Relaxed structures: VMo2CrO6

In VMo2CrO6, one Cr atom in 4 was replaced by Mn, Nb or W. All runs used one cell of 40 atoms, in which the atoms and the lattice relaxed.

VMo2CrO6 (R3), spin-polarized, relaxed in PBEsol:
{"group": "R3", "cell": {"a": 4.612, "c": 15.674}, "sites": [["Cr", "3a", 0, 0, 0.9872], ["Mo", "3a", 0, 0, 0.3144], ["Mo", "3a", 0, 0, 0.814], ["O", "9b", 0.0031, 0.6609, 0.2351], ["O", "9b", 0.0036, 0.3283, 0.0668], ["V", "3a", 0, 0, 0.4881]]}

Mn substituting for Cr in VMo2CrO6 (R3), 1 in 4, spin-polarized, relaxed in PBEsol:
{"group": "R3", "cell": {"a": 9.209, "c": 15.688}, "sites": [["Cr", "9b", 0.0009, 0.5008, 0.0129], ["Mn", "3a", 0, 0, 0.012], ["Mo", "3a", 0, 0, 0.1851], ["Mo", "3a", 0, 0, 0.6856], ["Mo", "9b", 0.1671, 0.8325, 0.5198], ["Mo", "9b", 0.1673, 0.8324, 0.0188], ["O", "9b", 0.0013, 0.6707, 0.7651], ["O", "9b", 0.0014, 0.1713, 0.7648], ["O", "9b", 0.0019, 0.8326, 0.267], ["O", "9b", 0.0025, 0.8375, 0.9337], ["O", "9b", 0.0026, 0.3389, 0.9328], ["O", "9b", 0.0028, 0.1645, 0.4319], ["O", "9b", 0.1678, 0.0038, 0.097], ["O", "9b", 0.1681, 0.6709, 0.2668], ["V", "3a", 0, 0, 0.5125], ["V", "9b", 0.1672, 0.8322, 0.8449]]}

Nb substituting for Cr in VMo2CrO6 (R3), 1 in 4, spin-polarized, relaxed in PBEsol:
{"group": "R3", "cell": {"a": 9.292, "c": 15.75}, "sites": [["Cr", "9b", 0.1657, 0.8317, 0.3462], ["Mo", "3a", 0, 0, 0.1874], ["Mo", "3a", 0, 0, 0.6869], ["Mo", "9b", 0.0054, 0.4985, 0.1853], ["Mo", "9b", 0.1678, 0.8269, 0.0188], ["Nb", "3a", 0, 0, 0.0111], ["O", "9b", 0.0007, 0.172, 0.7648], ["O", "9b", 0.0009, 0.164, 0.4328], ["O", "9b", 0.0013, 0.6733, 0.7652], ["O", "9b", 0.0015, 0.1706, 0.1011], ["O", "9b", 0.0022, 0.3386, 0.9342], ["O", "9b", 0.0045, 0.8325, 0.2651], ["O", "9b", 0.0058, 0.8335, 0.9282], ["O", "9b", 0.1669, 0.1646, 0.601], ["V", "3a", 0, 0, 0.5132], ["V", "9b", 0.1629, 0.3357, 0.8449]]}

W substituting for Cr in VMo2CrO6 (R3), 1 in 4, spin-polarized, relaxed in PBEsol:
{"group": "R3", "cell": {"a": 9.242, "c": 15.816}, "sites": [["Cr", "9b", 0.1673, 0.8322, 0.3459], ["Mo", "3a", 0, 0, 0.1895], ["Mo", "3a", 0, 0, 0.686], ["Mo", "9b", 0.0041, 0.4995, 0.1846], ["Mo", "9b", 0.1661, 0.8308, 0.0189], ["O", "9b", 0.001, 0.8351, 0.9298], ["O", "9b", 0.0015, 0.3367, 0.9339], ["O", "9b", 0.0017, 0.6722, 0.7649], ["O", "9b", 0.0017, 0.1716, 0.7649], ["O", "9b", 0.0022, 0.165, 0.4309], ["O", "9b", 0.0038, 0.8305, 0.2665], ["O", "9b", 0.1667, 0.4976, 0.7682], ["O", "9b", 0.1673, 0.1642, 0.5999], ["V", "3a", 0, 0, 0.5119], ["V", "9b", 0.1654, 0.3335, 0.8456], ["W", "3a", 0, 0, 0.0132]]}
